Relaxed structures: GaAlO3

One point defect at a time was put into GaAlO3: O vacancy (next to 1 Al and 3 Ga); Al-on-Ga antisite. The perfect cell has 30 atoms. Its lattice was held, and the atoms relaxed.

A neutral O vacancy (next to 1 Al and 3 Ga) in GaAlO3 (C2/m), 30-atom cell, relaxed in PBEsol:
29
Lattice="-1.3319 2.9965 5.5562 -4.7208 1.4983 -5.5555 -6.0528 -4.4948 0.0007" pbc="T T T"
O -5.213 -0.031 -4.123
Ga -9.186 -1.502 -3.816
O -9.435 0.003 -2.398
O -3.389 1.486 -2.397
Ga -7.526 -3.012 -1.76
Ga -7.54 0.036 -1.719
O -5.605 0.004 -1.417
O -5.597 2.992 -1.421
Al -4.701 -1.494 -1.155
Al -10.748 -0.008 -1.157
Al -4.695 1.5 -1.144
O -7.833 -1.502 -0.587
O -1.783 0.009 -0.558
O -7.882 1.509 -0.544
O -10.303 -0.03 0.55
O -4.252 -1.472 0.551
O -4.237 1.497 0.557
Al -7.387 -1.508 1.141
Al -1.336 0.005 1.155
Al -7.554 1.496 1.217
O -6.462 -2.997 1.413
O -6.542 0.025 1.42
Ga -4.591 0.013 1.738
Ga -4.595 2.98 1.739
O -8.701 -1.511 2.385
O -2.651 0.008 2.399
O -4.733 1.502 3.158
Ga -2.812 1.5 3.823
O -6.92 -0.001 4.129

A neutral Al-on-Ga antisite in GaAlO3 (C2/m), 30-atom cell, relaxed in PBEsol:
30
Lattice="-1.3319 2.9965 5.5562 -4.7208 1.4983 -5.5555 -6.0528 -4.4948 0.0007" pbc="T T T"
O -5.185 0.004 -4.141
Ga -9.295 -1.501 -3.799
O -7.368 -1.545 -3.135
O -9.454 -0.001 -2.385
O -3.353 1.497 -2.365
Al -7.529 -2.996 -1.767
Ga -7.533 -0.01 -1.73
O -5.595 0.006 -1.413
O -5.6 2.989 -1.413
Al -10.777 0.009 -1.151
Al -4.718 -1.509 -1.147
Al -4.679 1.499 -1.142
O -7.825 -1.555 -0.585
O -1.768 0.056 -0.592
O -7.863 1.499 -0.556
O -4.245 -1.509 0.559
O -10.321 0.005 0.559
O -4.24 1.505 0.571
Al -7.417 -1.503 1.136
Al -1.362 0.008 1.129
Al -7.414 1.494 1.155
O -6.509 -2.995 1.437
O -6.502 -0.006 1.397
Ga -4.571 -0.003 1.743
Ga -4.576 3.002 1.752
O -8.7 -1.449 2.411
O -2.657 -0.002 2.391
O -4.736 1.5 3.168
Ga -2.814 1.507 3.819
O -6.978 0.002 4.118
